Relaxed structures: Sn3SSe5

In a sheet of Sn3SSe5, every Sn atom was replaced by Mo or Pt. Each began in the structure of Sn3SSe5, and the atoms and the in-plane lattice relaxed within its symmetry.

A sheet of Mo3SSe5, relaxed in PBE (GPAW):
9
Lattice="5.7643 0 0 -2.8821 4.992 0 0 0 16.1666" pbc="T T F"
Se 3.795 0.083 6.412
Se 1.056 1.664 6.412
Se 3.795 3.245 6.412
Mo -0.662 1.664 8.121
Mo 1.772 3.587 8.121
Mo -1.11 4.733 8.121
S 2.882 1.664 9.19
Se 0 0 9.901
Se 0 3.328 9.901

A sheet of Pt3SSe5, relaxed in PBE (GPAW):
9
Lattice="6.4368 0 0 -3.2184 5.5745 0 0 0 16.1368" pbc="T T F"
Se 1.047 1.858 6.745
Se -2.133 3.738 6.745
Se 1.086 5.552 6.745
Pt 2.159 0.024 8.065
Pt 5.337 1.858 8.065
Pt 2.159 3.693 8.065
S 3.218 1.858 9.243
Se 0 0 9.391
Se 0 3.716 9.391

A sheet of Pt3SSe5, held on the lattice of Sn3SSe5, relaxed in PBE (GPAW):
9
Lattice="6.6401 0 0 -3.32 5.7505 0 0 0 16.1992" pbc="T T F"
Se 1.08 1.917 6.84
Se -2.2 3.857 6.84
Se 1.12 5.727 6.84
Pt 2.227 0.024 8.094
Pt 5.506 1.917 8.094
Pt 2.227 3.81 8.094
S 3.32 1.917 9.214
Se 0 0 9.357
Se 0 3.834 9.357
